La2Sc4Ge3O2 (I4/mmm)

The starting structure is a calculated one from the Alexandria database (agm004488989).

Method
The geometry is from r2SCAN (our DFT code, 500 eV cutoff) under symmetry constraints. Single-point runs followed with the hybrid HSE06 (our DFT code). Values from PBEsol (our DFT code) follow a separate relaxation.

Computing times, on virtual CPUs of a shared AMD EPYC server
Method | k-points | One run
r2SCAN (our DFT code) | 7×7×7 | 75 s on 1 CPU
r2SCAN (VASP) | 7×7×7 | not given
PBEsol (our DFT code) | 7×7×7 | 52 s on 1 CPU
r2SCAN+rVV10 (our DFT code) | 7×7×7 | 61 s on 1 CPU
HSE06 (our DFT code) | 7×7×7 | 60 s on 12 CPUs
HSE12s (our DFT code) | 7×7×7 | 54 s on 12 CPUs
One run is the wall time to compute the 11-atom cell from scratch, at fixed geometry with those k-points, plus any analysis of its bands, orbitals and charges, which differs between methods.

HSE06 tends to make a metal's bands too wide and its moments too large, so a GGA is often nearer to measurement. The density of states is a broadened average over interpolated bands, and can be 20% or more from the value at the Fermi level itself.

Properties
Property | Method and value
Formation energy (eV/atom) | r2SCAN gives −1.827, PBEsol gives −1.717
Volume per atom (Å³) | r2SCAN gives 20.22, PBEsol gives 19.58
Bulk modulus (GPa) | PBEsol gives 87
Density of states within 0.4 eV of E_F (states/eV per atom) | r2SCAN gives 0.56, HSE06 gives 0.48, PBEsol gives 0.58
Shear modulus (GPa) | PBEsol gives 54
Debye temperature from elasticity (K) | PBEsol gives 386

It has no band gap in r2SCAN, and the states at the Fermi level are mainly La d and Sc d. It has none in HSE06 or HSE12s either.

Stability
At 0 K, PBEsol finds no imaginary vibration at the zone centre.

Structure
The crystal is tetragonal (I4/mmm). Its primitive cell in fractional coordinates:
a, b, c = 4.325, 4.325, 12.277 Å; α, β, γ = 100.14°, 79.86°, 90°
O 0.4157 0.5843 0.1686
O 0.5843 0.4157 0.8314
Sc 0.5755 0.9245 0.8489
Sc 0.4245 0.0755 0.1511
Sc 0.0755 0.4245 0.8489
Sc 0.9245 0.5755 0.1511
Ge 0 0 0
Ge 0.1626 0.8374 0.6747
Ge 0.8374 0.1626 0.3253
La 0.3069 0.6931 0.3863
La 0.6931 0.3069 0.6137